Relaxed structures: Ta4AlC3

The amount of Ag in Ta4AlC3 was varied, by putting it in place of one Al atom in cells of 48 and 32 atoms. In each cell the atoms and the lattice relaxed.

Ag substituting for Al in Ta4AlC3 (P63/mmc), 16.7% Ag, relaxed in r2SCAN:
{"group": "P-62m", "cell": {"a": 5.41, "c": 24.282}, "sites": [["Ag", "1a", 0, 0, 0], ["Al", "2c", "1/3", "2/3", 0], ["Al", "3g", 0, 0.6667, 0.5], ["C", "2e", 0, 0, 0.3582], ["C", "4h", "1/3", "2/3", 0.3582], ["C", "6i", 0, 0.3329, 0.251], ["C", "6i", 0, 0.6653, 0.1429], ["Ta", "2e", 0, 0, 0.1953], ["Ta", "4h", "1/3", "2/3", 0.1958], ["Ta", "6i", 0, 0.3333, 0.4077], ["Ta", "6i", 0, 0.3348, 0.0942], ["Ta", "6i", 0, 0.6667, 0.3056]]}

Ag substituting for Al in Ta4AlC3 (P63/mmc), 16.7% Ag, relaxed in PBEsol:
{"group": "P-62m", "cell": {"a": 5.384, "c": 24.171}, "sites": [["Ag", "1a", 0, 0, 0], ["Al", "2c", "1/3", "2/3", 0], ["Al", "3g", 0, 0.6667, 0.5], ["C", "2e", 0, 0, 0.3583], ["C", "4h", "1/3", "2/3", 0.3583], ["C", "6i", 0, 0.333, 0.2509], ["C", "6i", 0, 0.6654, 0.1427], ["Ta", "2e", 0, 0, 0.1954], ["Ta", "4h", "1/3", "2/3", 0.1958], ["Ta", "6i", 0, 0.3333, 0.4076], ["Ta", "6i", 0, 0.3344, 0.0942], ["Ta", "6i", 0, 0.6666, 0.3055]]}

Ag substituting for Al in Ta4AlC3 (P63/mmc), 16.7% Ag, relaxed in HSE06:
{"group": "P-62m", "cell": {"a": 5.396, "c": 24.254}, "sites": [["Ag", "1b", 0, 0, 0.5], ["Al", "2d", "1/3", "2/3", 0.5], ["Al", "3f", 0, 0.3333, 0], ["C", "2e", 0, 0, 0.1419], ["C", "4h", "1/3", "2/3", 0.1419], ["C", "6i", 0, 0.3347, 0.3568], ["C", "6i", 0, 0.667, 0.2489], ["Ta", "2e", 0, 0, 0.3046], ["Ta", "4h", "1/3", "2/3", 0.304], ["Ta", "6i", 0, 0.3333, 0.1943], ["Ta", "6i", 0, 0.6651, 0.4053], ["Ta", "6i", 0, 0.6667, 0.0926]]}

Ag substituting for Al in Ta4AlC3 (P63/mmc), 25% Ag, relaxed in r2SCAN:
{"group": "P-6m2", "cell": {"a": 3.123, "c": 48.641}, "sites": [["Ag", "1a", 0, 0, 0], ["Al", "1b", 0, 0, 0.5], ["Al", "2h", "1/3", "2/3", 0.2514], ["C", "2g", 0, 0, 0.1807], ["C", "2g", 0, 0, 0.322], ["C", "2h", "1/3", "2/3", 0.0731], ["C", "2h", "1/3", "2/3", 0.4293], ["C", "2i", "2/3", "1/3", 0.1273], ["C", "2i", "2/3", "1/3", 0.3757], ["Ta", "2g", 0, 0, 0.0996], ["Ta", "2g", 0, 0, 0.4031], ["Ta", "2h", "1/3", "2/3", 0.1543], ["Ta", "2h", "1/3", "2/3", 0.3482], ["Ta", "2i", "2/3", "1/3", 0.0491], ["Ta", "2i", "2/3", "1/3", 0.2055], ["Ta", "2i", "2/3", "1/3", 0.2974], ["Ta", "2i", "2/3", "1/3", 0.4539]]}

Ag substituting for Al in Ta4AlC3 (P63/mmc), 25% Ag, relaxed in PBEsol:
{"group": "P-6m2", "cell": {"a": 3.109, "c": 48.39}, "sites": [["Ag", "1a", 0, 0, 0], ["Al", "1b", 0, 0, 0.5], ["Al", "2h", "1/3", "2/3", 0.2511], ["C", "2g", 0, 0, 0.1804], ["C", "2g", 0, 0, 0.3218], ["C", "2h", "1/3", "2/3", 0.0727], ["C", "2h", "1/3", "2/3", 0.4293], ["C", "2i", "2/3", "1/3", 0.1269], ["C", "2i", "2/3", "1/3", 0.3755], ["Ta", "2g", 0, 0, 0.0992], ["Ta", "2g", 0, 0, 0.403], ["Ta", "2h", "1/3", "2/3", 0.154], ["Ta", "2h", "1/3", "2/3", 0.3481], ["Ta", "2i", "2/3", "1/3", 0.0487], ["Ta", "2i", "2/3", "1/3", 0.2051], ["Ta", "2i", "2/3", "1/3", 0.2973], ["Ta", "2i", "2/3", "1/3", 0.4538]]}

Ag substituting for Al in Ta4AlC3 (P63/mmc), 25% Ag, relaxed in HSE06:
{"group": "P-6m2", "cell": {"a": 3.117, "c": 48.583}, "sites": [["Ag", "1a", 0, 0, 0], ["Al", "1b", 0, 0, 0.5], ["Al", "2h", "1/3", "2/3", 0.2518], ["C", "2g", 0, 0, 0.1811], ["C", "2g", 0, 0, 0.3224], ["C", "2h", "1/3", "2/3", 0.0738], ["C", "2h", "1/3", "2/3", 0.4293], ["C", "2i", "2/3", "1/3", 0.1279], ["C", "2i", "2/3", "1/3", 0.3758], ["Ta", "2g", 0, 0, 0.1003], ["Ta", "2g", 0, 0, 0.4033], ["Ta", "2h", "1/3", "2/3", 0.1548], ["Ta", "2h", "1/3", "2/3", 0.3484], ["Ta", "2i", "2/3", "1/3", 0.0499], ["Ta", "2i", "2/3", "1/3", 0.2059], ["Ta", "2i", "2/3", "1/3", 0.2978], ["Ta", "2i", "2/3", "1/3", 0.4538]]}
